Computed properties of Li2SbNbO6 (Amm2)

This crystal was built from Li2TaNbO6 (Amm2; itself made from LiTaO3 by substitution) by replacing Ta by Sb.

How was it computed?
The geometry is from PBEsol (VASP, 520 eV cutoff) under symmetry constraints. Single-point runs followed with the hybrid r2SCAN0 (VASP). Values from the machine-learned potential SevenNet-0 follow a separate relaxation.

Computing times, on virtual CPUs of a shared server
Method | k-points | One run
PBEsol (VASP) | 5×5×5 | 88 s on 1 CPU
r2SCAN0 (VASP) | 3×3×3 | 4.6 min on 2 CPUs
SevenNet-0 | n/a | under 1 s on 1 CPU
One run is the wall time to compute the 10-atom cell from scratch, at fixed geometry with those k-points, plus any analysis of its bands, orbitals and charges, which differs between methods.

Where are the atoms?
Orthorhombic, Amm2 (No. 38), with a = 5.649 Å, b = 6.646 Å, c = 7.562 Å
Li 4c (0.252, 0, 0.496)
O 2b (1/2, 0, 0.325), 2a (0, 0, 0.682), 8f (0.248, 0.190, 0.001)
Nb 2a (0, 0, 0.917)
Sb 2b (1/2, 0, 0.080)

Li has 4 O at 1.91 to 2.06 Å; Nb has 5 O at 1.78 to 1.99 Å; Sb has 5 O at 1.85 to 1.99 Å.

What does the calculation predict?
Property | Method and value
Band gap (eV) | PBEsol gives 1.47, r2SCAN0 gives 4.20
Formation energy (eV/atom) | PBEsol gives −1.980
Volume per atom (Å³) | PBEsol gives 14.19, SevenNet-0 gives 14.99
Harmonic-mean hole mass (m_e) | PBEsol gives 2.51

In PBEsol the gap is indirect; the valence edge is mainly O p; the conduction edge is mainly Nb d and Sb s.

What is known of its stability?
At 0 K, SevenNet-0 finds it unstable against strain.